Crystal record: PdCuSn4 (P4/mmm)

This crystal was modelled from PdAgSn4 (P4/mmm) by replacing Ag by Cu.

How was it computed?
Structure relaxed by r2SCAN in a DFT program. Relaxed separately: the hybrid HSE06, PBEsol and the machine-learned potential PET-OMAD-S.

Computing times, on virtual CPUs of a shared AMD EPYC server
Method | k-points | One run
r2SCAN | 8×8×6 | 48 s on 1 CPU
PBEsol | 8×8×6 | 31 s on 1 CPU
r2SCAN+SOC | 8×8×6 | 54 s on 2 CPUs
HSE06 | 7×7×5 | 49 s on 4 CPUs
PET-OMAD-S | n/a | under 1 s on 1 CPU
One run is the wall time to compute the 6-atom cell from scratch, at fixed geometry with those k-points, plus any analysis of its bands, orbitals and charges, which differs between methods.

HSE06 tends to make a metal's bands too wide and its moments too large, so a GGA is often nearer to measurement. The density of states is a broadened average over interpolated bands, and can be 20% or more from the value at the Fermi level itself.

Where are the atoms?
The crystal is tetragonal, P4/mmm (No. 123), with a = 4.567 Å, c = 6.448 Å. Its sites are Pd 1a (0, 0, 0); Cu 1d (1/2, 1/2, 1/2); Sn 4i (0, 1/2, 0.253).

What does the calculation predict?
Formation energy (eV/atom): r2SCAN gives −0.129, HSE06 gives −0.198, PBEsol gives −0.224, PET-OMAD-S gives −0.229
Volume per atom (Å³): r2SCAN gives 22.41, HSE06 gives 22.51, PBEsol gives 22.02, PET-OMAD-S gives 22.02
Bulk modulus (GPa): r2SCAN gives 81, HSE06 gives 77, PBEsol gives 84, PET-OMAD-S gives 79
Density of states at E_F (states/eV per atom): r2SCAN gives 0.34, HSE06 gives 0.33, PBEsol gives 0.37
Shear modulus (GPa): r2SCAN gives 17, PBEsol gives 18, PET-OMAD-S gives 16
Debye temperature from elasticity (K): r2SCAN gives 174, PBEsol gives 177, PET-OMAD-S gives 169
Highest phonon at Γ (cm⁻¹): HSE06 gives 158, PBEsol gives 164, PET-OMAD-S gives 161

It has no band gap in r2SCAN. It has none in HSE06 either.

What is known of its stability?
At 0 K, PBEsol finds no imaginary vibration at the zone centre.